Relaxed structures: CrCoBr4

Hydrostatic pressure was applied to CrCoBr4. The atoms and the lattice relaxed at each pressure.

CrCoBr4 (Cmmm), at 2 GPa, spin-polarized, relaxed in PBEsol (Quantum ESPRESSO):
{"group": "Cmmm", "cell": {"a": 8.215, "b": 8.418, "c": 3.757}, "sites": [["Br", "4h", 0.1975, 0, 0.5], ["Br", "4i", 0, 0.2996, 0], ["Co", "2a", 0, 0, 0], ["Cr", "2c", 0, 0.5, 0.5]]}

CrCoBr4 (Cmmm), at 4 GPa, spin-polarized, relaxed in PBEsol (Quantum ESPRESSO):
{"group": "Cmmm", "cell": {"a": 8.127, "b": 8.306, "c": 3.727}, "sites": [["Br", "4h", 0.1981, 0, 0.5], ["Br", "4i", 0, 0.2987, 0], ["Co", "2a", 0, 0, 0], ["Cr", "2c", 0, 0.5, 0.5]]}

CrCoBr4 (Cmmm), at 6 GPa, spin-polarized, relaxed in PBEsol (Quantum ESPRESSO):
{"group": "Cmmm", "cell": {"a": 8.053, "b": 8.214, "c": 3.697}, "sites": [["Br", "4h", 0.1986, 0, 0.5], ["Br", "4i", 0, 0.2981, 0], ["Co", "2a", 0, 0, 0], ["Cr", "2c", 0, 0.5, 0.5]]}
